Relaxed structures: CoAl2

Films of CoAl2 with (001) faces were cut to different thicknesses. Each has the bulk's composition, and bare surfaces. Indices refer to the conventional cell of the ordered crystal (P2/m). The in-plane lattice was held at the bulk's, and all atoms relaxed.

The (001) surface of CoAl2 (P2/m), 6.3 Å film, relaxed in PBE (GPAW):
6
Lattice="4.424 0 0 0 2.8123 0 0 0 17.6368" pbc="T T F"
Al 3.043 1.406 6.432
Co 0.811 0 6.903
Al 3.589 0 8.818
Al 1.377 1.406 8.818
Co 1.943 0 10.734
Al 4.134 1.406 11.204

The (001) surface of CoAl2 (P2/m), 12.7 Å film, relaxed in PBE (GPAW):
12
Lattice="4.424 0 0 0 2.8123 0 0 0 23.9649" pbc="T T F"
Al 3.116 1.406 6.407
Co 0.889 0 6.906
Al 3.697 0 8.773
Al 1.486 1.406 8.825
Co 2.167 0 10.802
Al 4.309 1.406 11.124
Al 2.034 1.406 12.841
Co 4.176 0 13.163
Al 0.433 1.406 15.14
Al 2.646 0 15.192
Co 1.03 0 17.059
Al 3.227 1.406 17.558

The (001) surface of CoAl2 (P2/m), 19.0 Å film, relaxed in PBE (GPAW):
18
Lattice="4.424 0 0 0 2.8123 0 0 0 30.293" pbc="T T F"
Al 3.077 1.406 6.398
Co 0.845 0 6.89
Al 3.669 0 8.769
Al 1.456 1.406 8.806
Co 2.14 0 10.788
Al 4.301 1.406 11.115
Al 2.053 1.406 12.822
Co 4.211 0 13.16
Al 2.754 0 15.147
Al 0.542 1.406 15.147
Co 1.297 0 17.133
Al 3.455 1.406 17.471
Al 1.207 1.406 19.178
Co 3.368 0 19.505
Al 1.839 0 21.524
Al 4.051 1.406 21.487
Co 0.238 0 23.403
Al 2.43 1.406 23.895
